Relaxed structures: Sr3ZrTi2O9

Shear strain was applied to Sr3ZrTi2O9 between [11-20] and [0001]. The strain is the decrease of the right angle between them, in hundredths of a radian. Indices refer to the conventional cell of the ordered crystal (P-3m1). On the cubic axes of the simpler crystal in which Ti and Zr aren't told apart, [0001] is of the type <111> and [11-20] is of the type <110>. Only the atoms relaxed in the strained cells.

Sr3ZrTi2O9 (P-3m1), +0.75% shear strain between [11-20] and [0001], relaxed in PBEsol (GPAW):
{"group": "P-1", "cell": {"a": 5.611, "b": 5.611, "c": 6.893, "alpha": 90.21, "beta": 90.21, "gamma": 120.0}, "sites": [["O", "1c", 0, 0.5, 0], ["O", "1d", 0.5, 0, 0], ["O", "1e", 0.5, 0.5, 0], ["O", "2i", 0.1708, 0.8285, 0.3254], ["O", "2i", 0.171, 0.3418, 0.3253], ["O", "2i", 0.343, 0.1713, 0.6742], ["Sr", "1a", 0, 0, 0], ["Sr", "2i", 0.3338, 0.6671, 0.6756], ["Ti", "2i", 0.3331, 0.6664, 0.1616], ["Zr", "1b", 0, 0, 0.5]]}

Sr3ZrTi2O9 (P-3m1), +1.5% shear strain between [11-20] and [0001], relaxed in PBEsol (GPAW):
{"group": "P-1", "cell": {"a": 5.611, "b": 5.611, "c": 6.893, "alpha": 90.43, "beta": 90.43, "gamma": 120.0}, "sites": [["O", "1c", 0, 0.5, 0], ["O", "1d", 0.5, 0, 0], ["O", "1e", 0.5, 0.5, 0], ["O", "2i", 0.1705, 0.3413, 0.3251], ["O", "2i", 0.1706, 0.8285, 0.3253], ["O", "2i", 0.3438, 0.1716, 0.6738], ["Sr", "1a", 0, 0, 0], ["Sr", "2i", 0.3342, 0.6676, 0.6755], ["Ti", "2i", 0.3328, 0.6662, 0.1616], ["Zr", "1b", 0, 0, 0.5]]}

Sr3ZrTi2O9 (P-3m1), +2.25% shear strain between [11-20] and [0001], relaxed in PBEsol (GPAW):
{"group": "P-1", "cell": {"a": 5.611, "b": 5.611, "c": 6.894, "alpha": 90.64, "beta": 90.64, "gamma": 120.0}, "sites": [["O", "1c", 0, 0.5, 0], ["O", "1d", 0.5, 0, 0], ["O", "1e", 0.5, 0.5, 0], ["O", "2i", 0.1701, 0.3408, 0.325], ["O", "2i", 0.1702, 0.8284, 0.3251], ["O", "2i", 0.3445, 0.1718, 0.6734], ["Sr", "1a", 0, 0, 0], ["Sr", "2i", 0.3347, 0.668, 0.6754], ["Ti", "2i", 0.3325, 0.666, 0.1616], ["Zr", "1b", 0, 0, 0.5]]}
